Relaxed structures: YBi2O4Br

In YBi2O4Br, one Br atom in 4 was replaced by S, Se or I. All runs used one cell of 32 atoms, in which the atoms and the lattice relaxed.

YBi2O4Br (P4/mmm), relaxed in PBEsol:
{"group": "P4/mmm", "cell": {"a": 3.863, "c": 9.098}, "sites": [["Bi", "2h", 0.5, 0.5, 0.2724], ["Br", "1b", 0, 0, 0.5], ["O", "4i", 0, 0.5, 0.1501], ["Y", "1a", 0, 0, 0]]}

S substituting for Br in YBi2O4Br (P4/mmm), 1 in 4, spin-polarized, relaxed in PBEsol:
{"group": "I4/mmm", "cell": {"a": 7.701, "c": 17.911}, "sites": [["Bi", "16m", 0.2454, 0.2454, 0.1111], ["Br", "2b", 0, 0, 0.5], ["Br", "4c", 0, 0.5, 0], ["O", "16n", 0, 0.249, 0.1759], ["O", "16n", 0, 0.2515, 0.3283], ["S", "2a", 0, 0, 0], ["Y", "4d", 0, 0.5, 0.25], ["Y", "4e", 0, 0, 0.254]]}

Se substituting for Br in YBi2O4Br (P4/mmm), 1 in 4, spin-polarized, relaxed in PBEsol:
{"group": "I4/mmm", "cell": {"a": 7.709, "c": 18.027}, "sites": [["Bi", "16m", 0.2461, 0.2461, 0.1121], ["Br", "2b", 0, 0, 0.5], ["Br", "4c", 0, 0.5, 0], ["O", "16n", 0, 0.2494, 0.176], ["O", "16n", 0, 0.2513, 0.3274], ["Se", "2a", 0, 0, 0], ["Y", "4d", 0, 0.5, 0.25], ["Y", "4e", 0, 0, 0.2534]]}

I substituting for Br in YBi2O4Br (P4/mmm), 1 in 4, relaxed in PBEsol:
{"group": "I4/mmm", "cell": {"a": 7.74, "c": 18.431}, "sites": [["Bi", "16m", 0.2487, 0.2487, 0.3843], ["Br", "2b", 0, 0, 0.5], ["Br", "4c", 0, 0.5, 0], ["I", "2a", 0, 0, 0], ["O", "16n", 0, 0.2496, 0.3232], ["O", "16n", 0, 0.2506, 0.1752], ["Y", "4d", 0, 0.5, 0.25], ["Y", "4e", 0, 0, 0.2489]]}
